Relaxed structures: VMoSi

Films of VMoSi with (10-10) faces were cut to different thicknesses. Each has the bulk's composition, and bare surfaces. Indices refer to the conventional cell of the ordered crystal (P-62m). The in-plane lattice was held at the bulk's, and all atoms relaxed.

VMoSi (P-62m), relaxed in r2SCAN:
{"group": "P-62m", "cell": {"a": 6.634, "c": 3.229}, "sites": [["Mo", "3g", 0, 0.3991, 0.5], ["Si", "1b", 0, 0, 0.5], ["Si", "2c", "1/3", "2/3", 0], ["V", "3f", 0, 0.7424, 0]]}

VMoSi (P-62m), relaxed in PBEsol:
{"group": "P-62m", "cell": {"a": 6.627, "c": 3.191}, "sites": [["Mo", "3g", 0, 0.3974, 0.5], ["Si", "1b", 0, 0, 0.5], ["Si", "2c", "1/3", "2/3", 0], ["V", "3f", 0, 0.741, 0]]}

The (10-10) surface of VMoSi (P-62m), 5.7 Å film, relaxed in r2SCAN:
9
Lattice="6.634 0 0 0 3.2293 0 0 0 17.5624" pbc="T T F"
Mo 4.631 1.615 6.717
Si 0.032 0 6.828
V 2.601 0 7.103
V 4.998 0 8.781
Mo 0.561 1.615 8.781
Si 3.134 1.615 8.781
V 2.601 0 10.459
Si 0.032 0 10.735
Mo 4.631 1.615 10.845

The (10-10) surface of VMoSi (P-62m), 5.7 Å film, relaxed in PBEsol:
9
Lattice="6.6275 0 0 0 3.1907 0 0 0 17.5624" pbc="T T F"
Mo 4.618 1.595 6.728
Si 0.03 0 6.829
V 2.602 0 7.098
V 4.999 0 8.781
Mo 0.571 1.595 8.781
Si 3.129 1.595 8.781
V 2.602 0 10.464
Si 0.03 0 10.733
Mo 4.618 1.595 10.835

The (10-10) surface of VMoSi (P-62m), 11.5 Å film, relaxed in r2SCAN:
18
Lattice="6.634 0 0 0 3.2293 0 0 0 23.3022" pbc="T T F"
Mo 4.731 1.615 6.745
Si 0.106 0 6.831
V 2.623 0 7.119
V 5.007 0 8.741
Si 3.225 1.615 8.758
Mo 0.633 1.615 8.865
V 2.409 0 10.257
Si 6.564 0 10.694
Mo 4.556 1.615 11.098
Mo 1.239 1.615 12.205
Si 3.247 0 12.608
V 5.726 0 13.045
Mo 3.95 1.615 14.437
Si 6.542 1.615 14.544
V 1.69 0 14.561
V 5.94 0 16.183
Si 3.423 0 16.471
Mo 1.414 1.615 16.557

The (10-10) surface of VMoSi (P-62m), 11.5 Å film, relaxed in PBEsol:
18
Lattice="6.6275 0 0 0 3.1907 0 0 0 23.3022" pbc="T T F"
Si 0.099 0 6.833
Mo 4.711 1.595 6.757
V 2.619 0 7.13
V 5.013 0 8.752
Si 3.227 1.595 8.769
Mo 0.643 1.595 8.851
V 2.403 0 10.266
Si 6.559 0 10.695
Mo 4.549 1.595 11.088
Mo 1.235 1.595 12.214
Si 3.245 0 12.607
V 5.717 0 13.036
Mo 3.956 1.595 14.451
Si 6.541 1.595 14.533
V 1.7 0 14.55
V 5.933 0 16.173
Si 3.413 0 16.47
Mo 1.398 1.595 16.545

The (10-10) surface of VMoSi (P-62m), 17.2 Å film, relaxed in r2SCAN:
27
Lattice="6.634 0 0 0 3.2293 0 0 0 29.042" pbc="T T F"
Mo 4.738 1.615 6.728
Si 0.114 0 6.846
V 2.648 0 7.089
V 5.014 0 8.748
Si 3.22 1.615 8.734
Mo 0.621 1.615 8.877
V 2.433 0 10.254
Si 6.582 0 10.715
Mo 4.549 1.615 11.056
Mo 1.327 1.615 12.219
Si 3.293 0 12.615
V 5.748 0 13.05
V 1.688 0 14.521
Mo 3.986 1.615 14.521
Si 6.623 1.615 14.521
V 5.748 0 15.992
Si 3.293 0 16.427
Mo 1.327 1.615 16.823
Mo 4.549 1.615 17.986
Si 6.582 0 18.327
V 2.433 0 18.788
Mo 0.621 1.615 20.165
V 5.014 0 20.294
Si 3.22 1.615 20.308
V 2.648 0 21.953
Si 0.114 0 22.196
Mo 4.738 1.615 22.314

The (10-10) surface of VMoSi (P-62m), 17.2 Å film, relaxed in PBEsol:
27
Lattice="6.6275 0 0 0 3.1907 0 0 0 29.042" pbc="T T F"
Mo 4.712 1.595 6.739
Si 0.102 0 6.849
V 2.641 0 7.099
Si 3.218 1.595 8.745
V 5.017 0 8.763
Mo 0.628 1.595 8.867
V 2.426 0 10.266
Si 6.58 0 10.72
Mo 4.548 1.595 11.041
Mo 1.323 1.595 12.228
Si 3.296 0 12.614
V 5.744 0 13.044
V 1.703 0 14.521
Mo 3.99 1.595 14.521
Si 6.622 1.595 14.521
V 5.744 0 15.998
Si 3.296 0 16.428
Mo 1.323 1.595 16.814
Mo 4.548 1.595 18.001
Si 6.58 0 18.322
V 2.426 0 18.776
Mo 0.628 1.595 20.175
V 5.017 0 20.279
Si 3.218 1.595 20.297
V 2.641 0 21.943
Si 0.102 0 22.193
Mo 4.712 1.595 22.303

The (10-10) surface of VMoSi (P-62m), 23.0 Å film, relaxed in r2SCAN:
36
Lattice="6.634 0 0 0 3.2293 0 0 0 34.7818" pbc="T T F"
Mo 4.744 1.615 6.726
Si 0.12 0 6.842
V 2.654 0 7.089
V 5.02 0 8.744
Si 3.227 1.615 8.733
Mo 0.629 1.615 8.872
V 2.439 0 10.253
Si 6.588 0 10.71
Mo 4.555 1.615 11.057
Mo 1.329 1.615 12.214
Si 3.296 0 12.618
V 5.748 0 13.042
V 1.692 0 14.524
Mo 3.978 1.615 14.531
Si 6.622 1.615 14.507
V 5.768 0 15.993
Si 3.302 0 16.438
Mo 1.311 1.615 16.81
Mo 4.628 1.615 17.972
Si 6.619 0 18.344
V 2.451 0 18.788
V 5.009 0 20.258
Mo 0.661 1.615 20.251
Si 3.305 1.615 20.275
V 2.431 0 21.74
Si 6.613 0 22.164
Mo 4.646 1.615 22.568
Mo 1.238 1.615 23.725
Si 3.271 0 24.072
V 5.756 0 24.529
Mo 3.946 1.615 25.909
V 1.703 0 26.038
Si 6.544 1.615 26.048
V 5.971 0 27.693
Si 3.437 0 27.94
Mo 1.427 1.615 28.055

The (10-10) surface of VMoSi (P-62m), 23.0 Å film, relaxed in PBEsol:
36
Lattice="6.6275 0 0 0 3.1907 0 0 0 34.7818" pbc="T T F"
Mo 4.718 1.595 6.741
Si 0.107 0 6.851
V 2.645 0 7.1
Si 3.223 1.595 8.747
V 5.021 0 8.763
Mo 0.634 1.595 8.866
V 2.43 0 10.269
Si 6.584 0 10.72
Mo 4.551 1.595 11.043
Mo 1.327 1.595 12.227
Si 3.299 0 12.621
V 5.742 0 13.04
V 1.705 0 14.526
Mo 3.986 1.595 14.538
Si 6.62 1.595 14.51
V 5.761 0 16.002
Si 3.302 0 16.44
Mo 1.307 1.595 16.802
Mo 4.62 1.595 17.979
Si 6.615 0 18.342
V 2.448 0 18.779
Mo 0.672 1.595 20.244
V 5.019 0 20.255
Si 3.306 1.595 20.272
V 2.428 0 21.742
Si 6.613 0 22.161
Mo 4.64 1.595 22.555
Mo 1.237 1.595 23.739
Si 3.27 0 24.062
V 5.744 0 24.513
Mo 3.948 1.595 25.916
V 1.707 0 26.019
Si 6.537 1.595 26.035
V 5.959 0 27.682
Si 3.421 0 27.931
Mo 1.404 1.595 28.04
